Relaxed structures: Hg5ZnS4TeSe

Hydrostatic pressure was applied to Hg5ZnS4TeSe. The atoms and the lattice relaxed at each pressure.

Hg5ZnS4TeSe (Pm), relaxed in GAM (VASP):
{"group": "Pm", "cell": {"a": 6.185, "b": 4.331, "c": 13.112, "beta": 90.26}, "sites": [["Hg", "1a", 0.9829, 0, 0.8363], ["Hg", "1a", 0.9937, 0, 0.1568], ["Hg", "1b", 0.4874, 0.5, 0.9975], ["Hg", "1b", 0.5106, 0.5, 0.661], ["Hg", "1b", 0.5444, 0.5, 0.3367], ["S", "1a", 0.2431, 0, 0.9954], ["S", "1b", 0.7387, 0.5, 0.8339], ["S", "1b", 0.7454, 0.5, 0.1593], ["S", "1b", 0.7894, 0.5, 0.5062], ["Se", "1a", 0.2364, 0, 0.6626], ["Te", "1a", 0.2408, 0, 0.3426], ["Zn", "1a", 0.9872, 0, 0.5116]]}

Hg5ZnS4TeSe (Pm), at 0.5 GPa, relaxed in r2SCAN (VASP):
{"group": "Pm", "cell": {"a": 5.999, "b": 4.197, "c": 12.728, "beta": 90.29}, "sites": [["Hg", "1a", 0.9792, 0, 0.8356], ["Hg", "1a", 0.9981, 0, 0.1589], ["Hg", "1b", 0.4859, 0.5, 0.9977], ["Hg", "1b", 0.508, 0.5, 0.6587], ["Hg", "1b", 0.5522, 0.5, 0.3365], ["S", "1a", 0.2412, 0, 0.995], ["S", "1b", 0.7348, 0.5, 0.8328], ["S", "1b", 0.7464, 0.5, 0.1589], ["S", "1b", 0.7901, 0.5, 0.5066], ["Se", "1a", 0.2348, 0, 0.6632], ["Te", "1a", 0.2432, 0, 0.3444], ["Zn", "1a", 0.9861, 0, 0.5116]]}

Hg5ZnS4TeSe (Pm), at 0.5 GPa, relaxed in PBEsol (VASP):
{"group": "Pm", "cell": {"a": 5.949, "b": 4.168, "c": 12.625, "beta": 90.26}, "sites": [["Hg", "1a", 0.9804, 0, 0.8354], ["Hg", "1a", 0.9953, 0, 0.1582], ["Hg", "1b", 0.4857, 0.5, 0.9976], ["Hg", "1b", 0.51, 0.5, 0.6594], ["Hg", "1b", 0.551, 0.5, 0.3371], ["S", "1a", 0.2414, 0, 0.9951], ["S", "1b", 0.7358, 0.5, 0.8332], ["S", "1b", 0.7456, 0.5, 0.1591], ["S", "1b", 0.7896, 0.5, 0.5063], ["Se", "1a", 0.2365, 0, 0.6634], ["Te", "1a", 0.2424, 0, 0.3437], ["Zn", "1a", 0.9863, 0, 0.5115]]}

Hg5ZnS4TeSe (Pm), at 0.5 GPa, relaxed in GAM (VASP):
{"group": "Pm", "cell": {"a": 6.161, "b": 4.312, "c": 13.059, "beta": 90.26}, "sites": [["Hg", "1a", 0.9828, 0, 0.8364], ["Hg", "1a", 0.9943, 0, 0.1572], ["Hg", "1b", 0.4873, 0.5, 0.9973], ["Hg", "1b", 0.5105, 0.5, 0.6607], ["Hg", "1b", 0.5449, 0.5, 0.3362], ["S", "1a", 0.2432, 0, 0.9955], ["S", "1b", 0.7385, 0.5, 0.8338], ["S", "1b", 0.7454, 0.5, 0.1592], ["S", "1b", 0.7896, 0.5, 0.5063], ["Se", "1a", 0.2363, 0, 0.6628], ["Te", "1a", 0.2408, 0, 0.3429], ["Zn", "1a", 0.9865, 0, 0.5118]]}

Hg5ZnS4TeSe (Pm), at 1 GPa, relaxed in r2SCAN (VASP):
{"group": "Pm", "cell": {"a": 5.982, "b": 4.184, "c": 12.695, "beta": 90.32}, "sites": [["Hg", "1a", 0.9787, 0, 0.8359], ["Hg", "1a", 0.9991, 0, 0.1593], ["Hg", "1b", 0.486, 0.5, 0.9974], ["Hg", "1b", 0.5077, 0.5, 0.6582], ["Hg", "1b", 0.5529, 0.5, 0.336], ["S", "1a", 0.2411, 0, 0.9951], ["S", "1b", 0.7342, 0.5, 0.8326], ["S", "1b", 0.7467, 0.5, 0.1586], ["S", "1b", 0.7901, 0.5, 0.5066], ["Se", "1a", 0.2344, 0, 0.6635], ["Te", "1a", 0.2434, 0, 0.3449], ["Zn", "1a", 0.9856, 0, 0.5119]]}

Hg5ZnS4TeSe (Pm), at 1 GPa, relaxed in PBEsol (VASP):
{"group": "Pm", "cell": {"a": 5.933, "b": 4.155, "c": 12.592, "beta": 90.27}, "sites": [["Hg", "1a", 0.98, 0, 0.8355], ["Hg", "1a", 0.9958, 0, 0.1584], ["Hg", "1b", 0.4855, 0.5, 0.9976], ["Hg", "1b", 0.5099, 0.5, 0.659], ["Hg", "1b", 0.5518, 0.5, 0.3369], ["S", "1a", 0.2413, 0, 0.9951], ["S", "1b", 0.7353, 0.5, 0.8331], ["S", "1b", 0.7457, 0.5, 0.1589], ["S", "1b", 0.7898, 0.5, 0.5063], ["Se", "1a", 0.2362, 0, 0.6636], ["Te", "1a", 0.2426, 0, 0.344], ["Zn", "1a", 0.9861, 0, 0.5116]]}

Hg5ZnS4TeSe (Pm), at 1 GPa, relaxed in GAM (VASP):
{"group": "Pm", "cell": {"a": 6.137, "b": 4.295, "c": 13.008, "beta": 90.26}, "sites": [["Hg", "1a", 0.9825, 0, 0.8363], ["Hg", "1a", 0.9945, 0, 0.1571], ["Hg", "1b", 0.4871, 0.5, 0.9974], ["Hg", "1b", 0.5104, 0.5, 0.6607], ["Hg", "1b", 0.5458, 0.5, 0.3366], ["S", "1a", 0.243, 0, 0.9954], ["S", "1b", 0.7382, 0.5, 0.8338], ["S", "1b", 0.7453, 0.5, 0.1591], ["S", "1b", 0.7897, 0.5, 0.5063], ["Se", "1a", 0.2361, 0, 0.6627], ["Te", "1a", 0.2409, 0, 0.343], ["Zn", "1a", 0.9864, 0, 0.5116]]}

Hg5ZnS4TeSe (Pm), at 2 GPa, relaxed in r2SCAN (VASP):
{"group": "Pm", "cell": {"a": 5.951, "b": 4.159, "c": 12.631, "beta": 90.44}, "sites": [["Hg", "1a", 0.001, 0, 0.1608], ["Hg", "1a", 0.9771, 0, 0.8372], ["Hg", "1b", 0.4859, 0.5, 0.9961], ["Hg", "1b", 0.5067, 0.5, 0.6561], ["Hg", "1b", 0.5547, 0.5, 0.3343], ["S", "1a", 0.2408, 0, 0.9958], ["S", "1b", 0.7327, 0.5, 0.8316], ["S", "1b", 0.7475, 0.5, 0.1576], ["S", "1b", 0.7905, 0.5, 0.5061], ["Se", "1a", 0.2337, 0, 0.6649], ["Te", "1a", 0.2443, 0, 0.3465], ["Zn", "1a", 0.9852, 0, 0.5131]]}

Hg5ZnS4TeSe (Pm), at 2 GPa, relaxed in PBEsol (VASP):
{"group": "Pm", "cell": {"a": 5.903, "b": 4.131, "c": 12.529, "beta": 90.32}, "sites": [["Hg", "1a", 0.9789, 0, 0.8359], ["Hg", "1a", 0.997, 0, 0.1591], ["Hg", "1b", 0.4853, 0.5, 0.9972], ["Hg", "1b", 0.5094, 0.5, 0.658], ["Hg", "1b", 0.5533, 0.5, 0.3363], ["S", "1a", 0.2409, 0, 0.9953], ["S", "1b", 0.7341, 0.5, 0.8327], ["S", "1b", 0.7461, 0.5, 0.1584], ["S", "1b", 0.7903, 0.5, 0.5063], ["Se", "1a", 0.2357, 0, 0.6641], ["Te", "1a", 0.2431, 0, 0.3447], ["Zn", "1a", 0.9858, 0, 0.512]]}

Hg5ZnS4TeSe (Pm), at 2 GPa, relaxed in GAM (VASP):
{"group": "Pm", "cell": {"a": 6.095, "b": 4.262, "c": 12.918, "beta": 90.29}, "sites": [["Hg", "1a", 0.9816, 0, 0.8365], ["Hg", "1a", 0.9954, 0, 0.1577], ["Hg", "1b", 0.4866, 0.5, 0.997], ["Hg", "1b", 0.5102, 0.5, 0.6598], ["Hg", "1b", 0.5473, 0.5, 0.3361], ["S", "1a", 0.2428, 0, 0.9955], ["S", "1b", 0.7374, 0.5, 0.8336], ["S", "1b", 0.7455, 0.5, 0.1588], ["S", "1b", 0.79, 0.5, 0.5062], ["Se", "1a", 0.2359, 0, 0.6631], ["Te", "1a", 0.2412, 0, 0.3436], ["Zn", "1a", 0.9862, 0, 0.512]]}
